Relaxed structures: Cr3Mn4

In Cr3Mn4, every Mn atom was replaced by Ti, Co, Hf or Re. Each began in the structure of Cr3Mn4, and the atoms and the lattice relaxed within its symmetry.

Cr3Mn4 (I4/mmm), relaxed in PBEsol (VASP):
{"group": "I4/mmm", "cell": {"a": 2.775, "c": 19.474}, "sites": [["Cr", "2a", 0, 0, 0], ["Cr", "4e", 0, 0, 0.2868], ["Mn", "4e", 0, 0, 0.1452], ["Mn", "4e", 0, 0, 0.4316]]}

Cr3Ti4 (I4/mmm), relaxed in PBEsol (VASP):
{"group": "I4/mmm", "cell": {"a": 2.956, "c": 22.353}, "sites": [["Cr", "2a", 0, 0, 0], ["Cr", "4e", 0, 0, 0.2787], ["Ti", "4e", 0, 0, 0.1508], ["Ti", "4e", 0, 0, 0.4356]]}

Cr3Co4 (I4/mmm), spin-polarized, unstable to distortion according to a learned potential, relaxed in PBEsol (VASP) (doubtful: it relaxed to a cell whose proportions differ from the given one's by over 8%):
{"group": "I4/mmm", "cell": {"a": 2.863, "c": 18.231}, "sites": [["Co", "4e", 0, 0, 0.1431], ["Co", "4e", 0, 0, 0.4307], ["Cr", "2a", 0, 0, 0], ["Cr", "4e", 0, 0, 0.2866]]}

Cr3Hf4 (I4/mmm), spin-polarized, relaxed in PBEsol (VASP):
{"group": "I4/mmm", "cell": {"a": 3.076, "c": 24.659}, "sites": [["Cr", "2a", 0, 0, 0], ["Cr", "4e", 0, 0, 0.2743], ["Hf", "4e", 0, 0, 0.1545], ["Hf", "4e", 0, 0, 0.4345]]}

Cr3Re4 (I4/mmm), relaxed in PBEsol (VASP):
{"group": "I4/mmm", "cell": {"a": 2.935, "c": 21.392}, "sites": [["Cr", "2a", 0, 0, 0], ["Cr", "4e", 0, 0, 0.2795], ["Re", "4e", 0, 0, 0.1487], ["Re", "4e", 0, 0, 0.4306]]}

Cr3Re4 (I4/mmm), held on the lattice of Cr3Mn4, relaxed in r2SCAN (VASP):
{"group": "I4/mmm", "cell": {"a": 2.783, "c": 19.578}, "sites": [["Cr", "2a", 0, 0, 0], ["Cr", "4e", 0, 0, 0.2798], ["Re", "4e", 0, 0, 0.1495], ["Re", "4e", 0, 0, 0.431]]}

Cr3Re4 (I4/mmm), held on the lattice of Cr3Mn4, relaxed in PBEsol (VASP):
{"group": "I4/mmm", "cell": {"a": 2.775, "c": 19.474}, "sites": [["Cr", "2a", 0, 0, 0], ["Cr", "4e", 0, 0, 0.2795], ["Re", "4e", 0, 0, 0.1495], ["Re", "4e", 0, 0, 0.4307]]}
